Relaxed structures: Pb7SSe3Te3

In Pb7SSe3Te3, every Pb atom was replaced by Ge, Cd or Sn. Each began in the structure of Pb7SSe3Te3, and the atoms and the lattice relaxed within its symmetry.

Ge7SSe3Te3 (Cm), unstable to distortion according to a learned potential, relaxed in PBEsol (VASP):
{"group": "Cm", "cell": {"a": 12.987, "b": 5.726, "c": 8.969, "beta": 99.52}, "sites": [["Ge", "2a", 0.0727, 0.5, 0.7307], ["Ge", "2a", 0.1363, 0, 0.4563], ["Ge", "2a", 0.2021, 0.5, 0.1342], ["Ge", "2a", 0.2695, 0, 0.8607], ["Ge", "2a", 0.3529, 0.5, 0.5867], ["Ge", "2a", 0.4115, 0, 0.271], ["Ge", "2a", 0.4933, 0.5, 0.9942], ["S", "2a", 0.0892, 0, 0.7128], ["Se", "2a", 0.0075, 0.5, 0.9922], ["Se", "2a", 0.2162, 0, 0.1336], ["Se", "2a", 0.2961, 0.5, 0.8546], ["Te", "2a", 0.1499, 0.5, 0.4256], ["Te", "2a", 0.3689, 0, 0.5681], ["Te", "2a", 0.4339, 0.5, 0.2793]]}

Cd7SSe3Te3 (Cm), unstable to distortion according to a learned potential, relaxed in PBEsol (VASP):
{"group": "Cm", "cell": {"a": 12.893, "b": 5.786, "c": 9.159, "beta": 97.91}, "sites": [["Cd", "2a", 0.0044, 0, 0.9837], ["Cd", "2a", 0.0816, 0.5, 0.7272], ["Cd", "2a", 0.1374, 0, 0.4477], ["Cd", "2a", 0.2041, 0.5, 0.1275], ["Cd", "2a", 0.2774, 0, 0.8646], ["Cd", "2a", 0.3752, 0.5, 0.5934], ["Cd", "2a", 0.4198, 0, 0.2642], ["S", "2a", 0.0731, 0, 0.7238], ["Se", "2a", 0.001, 0.5, 0.9881], ["Se", "2a", 0.2125, 0, 0.1339], ["Se", "2a", 0.2876, 0.5, 0.8615], ["Te", "2a", 0.1415, 0.5, 0.4295], ["Te", "2a", 0.3555, 0, 0.5776], ["Te", "2a", 0.4291, 0.5, 0.2772]]}

Sn7SSe3Te3 (Cm), relaxed in PBEsol (VASP):
{"group": "Cm", "cell": {"a": 13.565, "b": 6.101, "c": 9.58, "beta": 98.31}, "sites": [["S", "2a", 0.0781, 0, 0.7114], ["Se", "2a", 0.2087, 0, 0.1422], ["Se", "2a", 0.2895, 0.5, 0.8568], ["Se", "2a", 0.4947, 0, 0.9936], ["Sn", "2a", 0.003, 0, 0.9895], ["Sn", "2a", 0.0781, 0.5, 0.7268], ["Sn", "2a", 0.1399, 0, 0.4438], ["Sn", "2a", 0.2065, 0.5, 0.1322], ["Sn", "2a", 0.2782, 0, 0.8647], ["Sn", "2a", 0.368, 0.5, 0.5894], ["Sn", "2a", 0.4218, 0, 0.2709], ["Te", "2a", 0.1456, 0.5, 0.4284], ["Te", "2a", 0.3621, 0, 0.572], ["Te", "2a", 0.4258, 0.5, 0.2783]]}

Sn7SSe3Te3 (Cm), held on the lattice of Pb7SSe3Te3, relaxed in r2SCAN (VASP):
{"group": "Cm", "cell": {"a": 14.09, "b": 6.334, "c": 9.982, "beta": 98.29}, "sites": [["S", "2a", 0.0943, 0, 0.7158], ["Se", "2a", 0.0149, 0.5, 0.9914], ["Se", "2a", 0.2087, 0, 0.1199], ["Se", "2a", 0.2805, 0.5, 0.8392], ["Sn", "2a", 0.0088, 0, 0.0103], ["Sn", "2a", 0.0793, 0.5, 0.7411], ["Sn", "2a", 0.1386, 0, 0.4658], ["Sn", "2a", 0.2056, 0.5, 0.1363], ["Sn", "2a", 0.2686, 0, 0.8603], ["Sn", "2a", 0.3443, 0.5, 0.5866], ["Sn", "2a", 0.4171, 0, 0.2827], ["Te", "2a", 0.145, 0.5, 0.4183], ["Te", "2a", 0.3605, 0, 0.5583], ["Te", "2a", 0.4339, 0.5, 0.2742]]}

Sn7SSe3Te3 (Cm), held on the lattice of Pb7SSe3Te3, relaxed in PBEsol (VASP):
{"group": "Cm", "cell": {"a": 13.893, "b": 6.253, "c": 9.823, "beta": 98.15}, "sites": [["S", "2a", 0.0879, 0, 0.7155], ["Se", "2a", 0.0051, 0.5, 0.9927], ["Se", "2a", 0.2136, 0, 0.1308], ["Se", "2a", 0.2915, 0.5, 0.8529], ["Sn", "2a", 0.0751, 0.5, 0.7326], ["Sn", "2a", 0.1381, 0, 0.4597], ["Sn", "2a", 0.2051, 0.5, 0.1347], ["Sn", "2a", 0.2725, 0, 0.8619], ["Sn", "2a", 0.3542, 0.5, 0.5859], ["Sn", "2a", 0.4135, 0, 0.2688], ["Sn", "2a", 0.4972, 0.5, 0.9952], ["Te", "2a", 0.1484, 0.5, 0.4265], ["Te", "2a", 0.366, 0, 0.5655], ["Te", "2a", 0.4317, 0.5, 0.2772]]}
